Computed properties of LaPtAuGa2 (P4/nmm)

The starting structure is a calculated one from the Open Quantum Materials Database.

Method
The geometry is from r2SCAN (our DFT code, 500 eV cutoff) under symmetry constraints. Single-point runs followed with the hybrid HSE06 (our DFT code). Values from PBEsol (our DFT code) and the machine-learned potential PET-OMAD-S follow a separate relaxation.

Computing times, on virtual CPUs of a shared AMD EPYC server
Method | k-points | One run
r2SCAN (our DFT code) | 7×7×3 | 63 s on 1 CPU
r2SCAN (VASP) | 7×7×3 | not given
PBEsol (our DFT code) | 7×7×3 | 20 s on 1 CPU
OFR2 (VASP) | 7×7×3 | not given
HSE06 (our DFT code) | 7×7×3 | 55 s on 6 CPUs
PET-OMAD-S | n/a | under 1 s on 1 CPU
One run is the wall time to compute the 10-atom cell from scratch, at fixed geometry with those k-points, plus any analysis of its bands, orbitals and charges, which differs between methods.

HSE06 tends to make a metal's bands too wide and its moments too large, so a GGA is often nearer to measurement. The density of states is a broadened average over interpolated bands, and can be 20% or more from the value at the Fermi level itself.

Structure
The crystal is tetragonal (P4/nmm). Its primitive cell in POSCAR format:
LaPtAuGa2
1.0
0.0002 -4.4247 0
4.4247 -0.0002 0
0 0 10.3213
Ga La Pt Au
4 2 2 2
Direct
0 0 0.5
0.5 0.5 0.5
0 0.5 0.8619
0.5 0 0.1381
0 0.5 0.2589
0.5 0 0.7412
0 0.5 0.6233
0.5 0 0.3767
0 0 0
0.5 0.5 0

Properties
Formation energy (eV/atom): r2SCAN gives −0.944, PBEsol gives −0.870, PET-OMAD-S gives −0.846
Volume per atom (Å³): r2SCAN gives 20.21, PBEsol gives 19.74, PET-OMAD-S gives 19.76
Bulk modulus (GPa): PBEsol gives 119, PET-OMAD-S gives 106
Density of states at E_F (states/eV per atom): r2SCAN gives 0.50, HSE06 gives 0.42, PBEsol gives 0.53
Shear modulus (GPa): PBEsol gives 27, PET-OMAD-S gives 16
Debye temperature from elasticity (K): PBEsol gives 194, PET-OMAD-S gives 147
Highest phonon at Γ (cm⁻¹): PBEsol gives 227, PET-OMAD-S gives 211

It has no band gap in r2SCAN. It has none in HSE06 either. With 9×9×4 k-points in place of 7×7×3, r2SCAN gives a density of states at E_F of 0.54 states/eV per atom.

Stability
At 0 K, PBEsol finds no imaginary vibration at the zone centre.